Trigonal PtSiCSn from first principles

PtSiCSn was derived from GeSiCSn (P3m1; itself made from SiC by substitution) by replacing Ge by Pb, then replacing Pb by Pt.

Method
The geometry is from rev-vdW-DF2 (VASP, 520 eV cutoff) under symmetry constraints.

Computing times, on virtual CPUs of a shared server
Method | k-points | One run
rev-vdW-DF2 (VASP) | 14×14×2 | 2.5 min on 2 CPUs
r2SCAN (VASP) | 14×14×2 | 2.1 min on 4 CPUs
One run is the wall time to compute the 8-atom cell from scratch, at fixed geometry with those k-points, plus any analysis of its bands, orbitals and charges, which differs between methods.

The cell's proportions changed by 24% as it relaxed. The density of states is a broadened average over interpolated bands, and can be 20% or more from the value at the Fermi level itself. The formation energy's elemental references include diamond-cubic C.

Structure
The crystal is trigonal (P3m1). Its primitive cell in extended XYZ format, in Å:
8
Lattice="3.2918 0 0 -1.6459 2.8508 0 0 0 14.0053" pbc="T T T"
C 1.646 0.95 2.315
C 0 1.901 13.188
Si 0 1.901 2.929
Si 0 1.901 11.371
Pt 0 1.901 5.308
Pt 1.646 0.95 10.026
Sn 1.646 0.95 7.281
Sn 1.646 0.95 0.102

Properties
Property | rev-vdW-DF2
Formation energy (eV/atom) | 0.125
Volume per atom (Å³) | 16.43
Density of states at E_F (states/eV per atom) | 0.35

It has no band gap in rev-vdW-DF2.

Stability
In rev-vdW-DF2 it is unstable against its elements.